Relaxed structures: La2CuO4

In La2CuO4, one Cu atom in 5 was replaced by Ca or Re. All runs used one cell of 35 atoms, in which the atoms and the lattice relaxed.

Ca substituting for Cu in La2CuO4 (I4/mmm), 1 in 5, relaxed in r2SCAN:
{"group": "I4", "cell": {"a": 9.06, "c": 12.462}, "sites": [["Ca", "2a", 0, 0, 0.0371], ["Cu", "8c", 0.0984, 0.6998, 0.4988], ["La", "2a", 0, 0, 0.3493], ["La", "2a", 0, 0, 0.6473], ["La", "8c", 0.1045, 0.6996, 0.8533], ["La", "8c", 0.105, 0.6888, 0.1498], ["O", "4b", 0, 0.5, 0.002], ["O", "4b", 0, 0.5, 0.2542], ["O", "8c", 0.0888, 0.2039, 0.4988], ["O", "8c", 0.0969, 0.1996, 0.7517], ["O", "8c", 0.0995, 0.1981, 0.2432], ["O", "8c", 0.1083, 0.2152, 0.9973]]}

Ca substituting for Cu in La2CuO4 (I4/mmm), 1 in 5, relaxed in PBEsol:
{"group": "I4", "cell": {"a": 8.985, "c": 12.346}, "sites": [["Ca", "2a", 0, 0, 0.0383], ["Cu", "8c", 0.0985, 0.7006, 0.4987], ["La", "2a", 0, 0, 0.3493], ["La", "2a", 0, 0, 0.6473], ["La", "8c", 0.1044, 0.6997, 0.8535], ["La", "8c", 0.1049, 0.6887, 0.1496], ["O", "4b", 0, 0.5, 0.002], ["O", "4b", 0, 0.5, 0.2542], ["O", "8c", 0.0901, 0.203, 0.4989], ["O", "8c", 0.0968, 0.1995, 0.7518], ["O", "8c", 0.0995, 0.1982, 0.2432], ["O", "8c", 0.108, 0.2148, 0.997]]}

Re substituting for Cu in La2CuO4 (I4/mmm), 1 in 5, spin-polarized, relaxed in r2SCAN:
{"group": "I4/m", "cell": {"a": 9.061, "c": 12.592}, "sites": [["Cu", "8h", 0.0865, 0.7001, 0.5], ["La", "4e", 0, 0, 0.3519], ["La", "16i", 0.1042, 0.6956, 0.1507], ["O", "4c", 0, 0.5, 0], ["O", "4d", 0, 0.5, 0.25], ["O", "8h", 0.0907, 0.186, 0], ["O", "8h", 0.1139, 0.1914, 0.5], ["O", "16i", 0.0991, 0.2023, 0.2489], ["Re", "2a", 0, 0, 0]]}

Re substituting for Cu in La2CuO4 (I4/mmm), 1 in 5, spin-polarized, relaxed in PBEsol:
{"group": "I4/m", "cell": {"a": 8.98, "c": 12.48}, "sites": [["Cu", "8h", 0.088, 0.6997, 0.5], ["La", "4e", 0, 0, 0.352], ["La", "16i", 0.1042, 0.6955, 0.1505], ["O", "4c", 0, 0.5, 0], ["O", "4d", 0, 0.5, 0.25], ["O", "8h", 0.0919, 0.1871, 0], ["O", "8h", 0.1124, 0.1921, 0.5], ["O", "16i", 0.0991, 0.2022, 0.2486], ["Re", "2a", 0, 0, 0]]}
